Crystal record: Mo5RhAl2 (P-4m2)

Mo5RhAl2 was built from Mo5CuAl2 (P-4m2; itself made from Mo3Al by substitution) by replacing Cu by Rh.

Method
The geometry is from r2SCAN (our DFT code, 500 eV cutoff) under symmetry constraints. Values from PBEsol (our DFT code) follow a separate relaxation.

Computing times, on virtual CPUs of a shared AMD EPYC server
Method | k-points | One run
r2SCAN (our DFT code) | 8×8×8 | 85 s on 1 CPU
PBEsol (our DFT code) | 8×8×8 | 58 s on 1 CPU
r2SCAN-L (VASP) | 8×8×8 | not given
r2SCAN+SOC (our DFT code) | 8×8×8 | 75 s on 2 CPUs
HISS (our DFT code) | 7×7×7 | 89 s on 6 CPUs
HSE06 (our DFT code) | 7×7×7 | 80 s on 6 CPUs
One run is the wall time to compute the 8-atom cell from scratch, at fixed geometry with those k-points, plus any analysis of its bands, orbitals and charges, which differs between methods.

The resistivity is only the part that phonons cause in a perfect, ordered crystal, by the Boltzmann equation with harmonic phonons and no thermal expansion. In tests, half of 74 compounds measured 1.1 to 2 times r2SCAN's value, or 1.2 to 2.1 times PBEsol's, in part from their defects. A quarter measured more, carbides often several times as much, and a few about a third less than was computed. The mean over directions is the inverse of the mean conductivity, and is near a polycrystal's value.

Structure
data_Mo5RhAl2
_symmetry_space_group_name_H-M 'P-4m2'
_symmetry_Int_Tables_number 115
_cell_length_a 4.903
_cell_length_b 4.903
_cell_length_c 4.99
_cell_angle_alpha 90
_cell_angle_beta 90
_cell_angle_gamma 90
loop_
_atom_site_label
_atom_site_fract_x
_atom_site_fract_y
_atom_site_fract_z
Al1 0 0.5 0.2348
Rh1 0 0 0
Mo1 0.5 0.2486 0.261
Mo2 0 0 0.5

Properties
Property | Method and value
Formation energy (eV/atom) | r2SCAN gives −0.230, PBEsol gives −0.211
Volume per atom (Å³) | r2SCAN gives 15.00, PBEsol gives 14.77
Resistivity from phonons at 300 K (mean over directions), in μΩ cm | r2SCAN gives 39.5, PBEsol gives 40.8
Bulk modulus (GPa) | PBEsol gives 235

It has no band gap in r2SCAN, and the states at the Fermi level are mainly Mo d. It has none in HISS or HSE06 either.

Stability
At 0 K, r2SCAN finds no imaginary vibration in a supercell of 144 atoms.